Relaxed structures: PtFe

The outermost plane of Fe on both faces of a (110) film of PtFe was replaced by Mn, Co or Ru. The film has 8 atoms in its cell. They relaxed, at the in-plane lattice that an earlier step gave it.

A (110) film of PtFe, about 8 Å thick, spin-polarized, relaxed in PBEsol (VASP):
8
Lattice="3.7316 0 0 0 3.8039 0 0 0 18.7011" pbc="T T F"
Pt 1.866 0 6.542
Fe 0 1.902 6.592
Fe 0 0 8.369
Pt 1.866 1.902 8.41
Pt 1.866 0 10.291
Fe 0 1.902 10.332
Fe 0 0 12.109
Pt 1.866 1.902 12.159

A (110) film of PtFe, about 8 Å thick, spin-polarized, relaxed in WC (SIESTA):
8
Lattice="3.7316 0 0 0 3.8039 0 0 0 18.7011" pbc="T T F"
Pt 1.866 0 6.515
Fe 0 1.902 6.562
Fe 0 0 8.367
Pt 1.866 1.902 8.4
Pt 1.866 0 10.301
Fe 0 1.902 10.334
Fe 0 0 12.139
Pt 1.866 1.902 12.186

A (110) film of PtFe, about 8 Å thick, with Mn for the outermost Fe, spin-polarized, relaxed in PBEsol (VASP):
8
Lattice="3.7316 0 0 0 3.8039 0 0 0 18.6515" pbc="T T F"
Mn 0 1.902 6.375
Pt 1.866 0 6.498
Fe 0 0 8.418
Pt 1.866 1.902 8.379
Fe 0 1.902 10.233
Pt 1.866 0 10.272
Pt 1.866 1.902 12.154
Mn 0 0 12.276

A (110) film of PtFe, about 8 Å thick, with Mn for the outermost Fe, spin-polarized, relaxed in WC (SIESTA):
8
Lattice="3.7316 0 0 0 3.8039 0 0 0 18.6515" pbc="T T F"
Mn 0 1.902 6.338
Pt 1.866 0 6.477
Fe 0 0 8.411
Pt 1.866 1.902 8.37
Fe 0 1.902 10.24
Pt 1.866 0 10.281
Pt 1.866 1.902 12.174
Mn 0 0 12.313

A (110) film of PtFe, about 8 Å thick, with Co for the outermost Fe, spin-polarized, relaxed in PBEsol (VASP):
8
Lattice="3.7316 0 0 0 3.8039 0 0 0 18.6515" pbc="T T F"
Pt 1.866 0 6.54
Co 0 1.902 6.636
Fe 0 0 8.282
Pt 1.866 1.902 8.386
Pt 1.866 0 10.265
Fe 0 1.902 10.37
Co 0 0 12.016
Pt 1.866 1.902 12.112

A (110) film of PtFe, about 8 Å thick, with Co for the outermost Fe, spin-polarized, relaxed in WC (SIESTA):
8
Lattice="3.7316 0 0 0 3.8039 0 0 0 18.6515" pbc="T T F"
Pt 1.866 0 6.515
Co 0 1.902 6.622
Fe 0 0 8.273
Pt 1.866 1.902 8.379
Pt 1.866 0 10.272
Fe 0 1.902 10.378
Co 0 0 12.03
Pt 1.866 1.902 12.137

A (110) film of PtFe, about 8 Å thick, with Ru for the outermost Fe, spin-polarized, relaxed in PBEsol (VASP):
8
Lattice="3.7316 0 0 0 3.8039 0 0 0 18.6515" pbc="T T F"
Pt 1.866 0 6.511
Ru 0 1.902 6.537
Fe 0 0 8.279
Pt 1.866 1.902 8.397
Pt 1.866 0 10.255
Fe 0 1.902 10.373
Ru 0 0 12.114
Pt 1.866 1.902 12.14

A (110) film of PtFe, about 8 Å thick, with Ru for the outermost Fe, spin-polarized, relaxed in WC (SIESTA):
8
Lattice="3.7316 0 0 0 3.8039 0 0 0 18.6515" pbc="T T F"
Pt 1.866 0 6.487
Ru 0 1.902 6.505
Fe 0 0 8.275
Pt 1.866 1.902 8.389
Pt 1.866 0 10.262
Fe 0 1.902 10.376
Ru 0 0 12.147
Pt 1.866 1.902 12.164
